Relaxed structures: AlAs

The amount of S in AlAs was varied, by putting it in place of one As atom in cells of 36, 24 and 12 atoms. In each cell the atoms and the lattice relaxed.

AlAs (P63/mmc), relaxed in N12 (VASP):
{"group": "P6_3/mmc", "cell": {"a": 3.7, "c": 5.828}, "sites": [["Al", "2a", 0, 0, 0], ["As", "2c", "1/3", "2/3", 0.25]]}

S substituting for As in AlAs (P63/mmc), 5.56% S, relaxed in r2SCAN (VASP):
{"group": "R3m", "cell": {"a": 11.222, "c": 17.804}, "sites": [["Al", "9b", 0.2207, 0.1104, 0.9436], ["Al", "9b", 0.2209, 0.1104, 0.777], ["Al", "9b", 0.221, 0.4421, 0.7759], ["Al", "9b", 0.2211, 0.1105, 0.4453], ["Al", "9b", 0.2218, 0.1109, 0.2795], ["Al", "9b", 0.222, 0.111, 0.6111], ["As", "3a", 0, 0, 0.5281], ["As", "3a", 0, 0, 0.8604], ["As", "9b", 0.1101, 0.2202, 0.0297], ["As", "9b", 0.1105, 0.221, 0.3603], ["As", "9b", 0.111, 0.5555, 0.3602], ["As", "18c", 0.0016, 0.3346, 0.8612], ["S", "3a", 0, 0, 0.1964]]}

S substituting for As in AlAs (P63/mmc), 5.56% S, relaxed in PBEsol (VASP):
{"group": "R3m", "cell": {"a": 11.202, "c": 17.852}, "sites": [["Al", "9b", 0.2207, 0.1104, 0.9439], ["Al", "9b", 0.2208, 0.1104, 0.777], ["Al", "9b", 0.2209, 0.1105, 0.4451], ["Al", "9b", 0.2212, 0.1106, 0.279], ["Al", "9b", 0.2217, 0.1109, 0.6112], ["Al", "9b", 0.2218, 0.4437, 0.7765], ["As", "3a", 0, 0, 0.5283], ["As", "3a", 0, 0, 0.8604], ["As", "9b", 0.1103, 0.2205, 0.0294], ["As", "9b", 0.1105, 0.221, 0.3602], ["As", "9b", 0.1106, 0.5553, 0.3604], ["As", "18c", 0.0013, 0.3346, 0.8612], ["S", "3a", 0, 0, 0.1957]]}

S substituting for As in AlAs (P63/mmc), 5.56% S, relaxed in N12 (VASP):
{"group": "R3m", "cell": {"a": 11.05, "c": 17.545}, "sites": [["Al", "9b", 0.2193, 0.1097, 0.944], ["Al", "9b", 0.2208, 0.1104, 0.445], ["Al", "9b", 0.2209, 0.1105, 0.279], ["Al", "9b", 0.221, 0.1105, 0.777], ["Al", "9b", 0.2214, 0.4428, 0.7766], ["Al", "9b", 0.2217, 0.1109, 0.6111], ["As", "3a", 0, 0, 0.5282], ["As", "3a", 0, 0, 0.8598], ["As", "9b", 0.1104, 0.2208, 0.0294], ["As", "9b", 0.1106, 0.5553, 0.3602], ["As", "9b", 0.1106, 0.2212, 0.3605], ["As", "18c", 0.0012, 0.3344, 0.8613], ["S", "3a", 0, 0, 0.1958]]}

S substituting for As in AlAs (P63/mmc), 8.33% S, relaxed in r2SCAN (VASP):
{"group": "P-62m", "cell": {"a": 6.463, "c": 11.907}, "sites": [["Al", "6i", 0, 0.6666, 0.1279], ["Al", "6i", 0, 0.6683, 0.376], ["As", "1b", 0, 0, 0.5], ["As", "2c", "1/3", "2/3", 0], ["As", "2d", "1/3", "2/3", 0.5], ["As", "6i", 0, 0.3307, 0.2482], ["S", "1a", 0, 0, 0]]}

S substituting for As in AlAs (P63/mmc), 8.33% S, relaxed in PBEsol (VASP):
{"group": "P-62m", "cell": {"a": 6.452, "c": 11.931}, "sites": [["Al", "6i", 0, 0.6683, 0.3758], ["Al", "6i", 0, 0.6684, 0.1274], ["As", "1b", 0, 0, 0.5], ["As", "2c", "1/3", "2/3", 0], ["As", "2d", "1/3", "2/3", 0.5], ["As", "6i", 0, 0.3314, 0.2484], ["S", "1a", 0, 0, 0]]}

S substituting for As in AlAs (P63/mmc), 8.33% S, relaxed in N12 (VASP):
{"group": "P-62m", "cell": {"a": 6.363, "c": 11.735}, "sites": [["Al", "6i", 0, 0.6681, 0.3758], ["Al", "6i", 0, 0.6681, 0.1274], ["As", "1b", 0, 0, 0.5], ["As", "2c", "1/3", "2/3", 0], ["As", "2d", "1/3", "2/3", 0.5], ["As", "6i", 0, 0.3316, 0.2486], ["S", "1a", 0, 0, 0]]}

S substituting for As in AlAs (P63/mmc), 16.7% S, relaxed in r2SCAN (VASP):
{"group": "P-62m", "cell": {"a": 6.423, "c": 6.005}, "sites": [["Al", "6i", 0, 0.6681, 0.2462], ["As", "2d", "1/3", "2/3", 0.5], ["As", "3f", 0, 0.3284, 0], ["S", "1b", 0, 0, 0.5]]}

S substituting for As in AlAs (P63/mmc), 16.7% S, relaxed in PBEsol (VASP):
{"group": "P-62m", "cell": {"a": 6.408, "c": 6.018}, "sites": [["Al", "6i", 0, 0.67, 0.2532], ["As", "2c", "1/3", "2/3", 0], ["As", "3g", 0, 0.3294, 0.5], ["S", "1a", 0, 0, 0]]}

S substituting for As in AlAs (P63/mmc), 16.7% S, relaxed in LDA (Quantum ESPRESSO):
{"group": "P-62m", "cell": {"a": 6.364, "c": 5.977}, "sites": [["Al", "6i", 0, 0.67, 0.2468], ["As", "2d", "1/3", "2/3", 0.5], ["As", "3f", 0, 0.3293, 0], ["S", "1b", 0, 0, 0.5]]}

S substituting for As in AlAs (P63/mmc), 16.7% S, relaxed in N12 (VASP):
{"group": "P-62m", "cell": {"a": 6.318, "c": 5.922}, "sites": [["Al", "6i", 0, 0.3302, 0.2469], ["As", "2d", "1/3", "2/3", 0.5], ["As", "3f", 0, 0.6701, 0], ["S", "1b", 0, 0, 0.5]]}
